Relaxed structures: NbMoN2

One point defect at a time was put into NbMoN2: Nb-on-Mo antisite; H interstitial. The perfect cell has 32 atoms. Its lattice was held, and the atoms relaxed.

A neutral Nb-on-Mo antisite in NbMoN2 (P63/mmc), 32-atom cell, relaxed in PBE (Quantum ESPRESSO):
{"group": "P-3m1", "cell": {"a": 5.816, "c": 11.463}, "sites": [["Mo", "1a", 0, 0, 0], ["Mo", "3e", 0, 0.5, 0], ["Mo", "3f", 0, 0.5, 0.5], ["N", "2d", "1/3", "2/3", 0.6258], ["N", "2d", "1/3", "2/3", 0.8748], ["N", "6i", 0.1667, 0.3335, 0.1251], ["N", "6i", 0.1672, 0.3345, 0.3732], ["Nb", "1b", 0, 0, 0.5], ["Nb", "2c", 0, 0, 0.2491], ["Nb", "6i", 0.0007, 0.5004, 0.2494]]}

A neutral H interstitial in NbMoN2 (P63/mmc), 32-atom cell, relaxed in PBE (Quantum ESPRESSO):
{"group": "P3m1", "cell": {"a": 5.816, "c": 11.463}, "sites": [["H", "1a", 0, 0, 0.5477], ["Mo", "1b", "1/3", "2/3", 0.0017], ["Mo", "1b", "1/3", "2/3", 0.5018], ["Mo", "3d", 0.338, 0.169, 0.4992], ["Mo", "3d", 0.3537, 0.1769, 0.9999], ["N", "1a", 0, 0, 0.1204], ["N", "1a", 0, 0, 0.3673], ["N", "1c", "2/3", "1/3", 0.6246], ["N", "1c", "2/3", "1/3", 0.8712], ["N", "3d", 0.0005, 0.5002, 0.1266], ["N", "3d", 0.1656, 0.3312, 0.8773], ["N", "3d", 0.1714, 0.3428, 0.6304], ["N", "3d", 0.5005, 0.0009, 0.375], ["Nb", "1b", "1/3", "2/3", 0.2508], ["Nb", "1b", "1/3", "2/3", 0.7534], ["Nb", "3d", 0.3324, 0.1662, 0.7505], ["Nb", "3d", 0.3324, 0.1662, 0.249]]}
